Ba6Cu5O15 (R32)

This crystal was derived from Ba6Ni5O15 (R32) by replacing Ni by Cu.

Method
Structure relaxed by r2SCAN in the program VASP. Relaxed separately: PBEsol (VASP) and the machine-learned potential SevenNet-0.

Computing times, on virtual CPUs of a shared AMD EPYC server
Method | k-points | One run
r2SCAN (VASP) | 4×4×4 | not given
PBEsol (VASP) | 4×4×4 | not given
TASK (VASP) | 4×4×4 | not given
HSE06 (VASP) | 3×3×3 | not given
SevenNet-0 | n/a | under 1 s on 1 CPU
PBEsol+DMFT (w2dynamics) | 6×6×6 | 26 min on 16 CPUs
One run is the wall time to compute the 26-atom cell from scratch, at fixed geometry with those k-points, plus any analysis of its bands, orbitals and charges, which differs between methods. DMFT's k-points and times are for primitive cells, which can have fewer atoms, and one run covers its bands and all the iterations of its loop.

A machine-learned potential finds that this structure, once disturbed, distorts and gains at least 7 meV per atom. The density of states is a broadened average over interpolated bands, and can be 20% or more from the value at the Fermi level itself. Bulk Ba6Cu5O15 was computed with parallel spins. At its relaxed geometry under PBEsol, one antiparallel start ends about 55 meV per magnetic atom higher, and no other order was tried.

Structure
data_Ba6Cu5O15
_symmetry_space_group_name_H-M 'R32'
_symmetry_Int_Tables_number 155
_cell_length_a 10.021
_cell_length_b 10.021
_cell_length_c 12.93
_cell_angle_alpha 90
_cell_angle_beta 90
_cell_angle_gamma 120
loop_
_atom_site_label
_atom_site_fract_x
_atom_site_fract_y
_atom_site_fract_z
O1 0 0.8471 0
O2 0.0088 0.1559 0.1939
O3 0.1535 0.1377 0.3862
Cu1 0 0 0.5
Cu2 0 0 0.2925
Cu3 0 0 0.0963
Ba1 0 0.3256 0
Ba2 0 0.6442 0.5

Stability
At 0 K, SevenNet-0 finds no imaginary vibration at the zone centre.

Properties
Formation energy (eV/atom): r2SCAN gives −1.699, PBEsol gives −1.559
Spin moment per atom (μB): r2SCAN gives 0.27, PBEsol gives 0.27
Volume per atom (Å³): r2SCAN gives 14.42, PBEsol gives 14.01, SevenNet-0 gives 14.96
Bulk modulus (GPa): SevenNet-0 gives 86
Density of states within 0.4 eV of E_F (states/eV per atom): r2SCAN gives 0.43, PBEsol gives 0.55

It has no band gap in r2SCAN, and the states at the Fermi level are mainly O p and Cu d. Dynamical mean-field theory (PBEsol+DMFT in w2dynamics; U = 9.4 eV and J = 0.98 eV on Cu d; a static U of 8 eV on O p) describes the paramagnet at 600 K. Such results depend on U and J, and some true Mott insulators stay metals. The paramagnet is a metal whose carriers scatter off the localised d electrons of Cu, so no mass enhancement is given. It has unscreened d moments of up to 0.8 μB.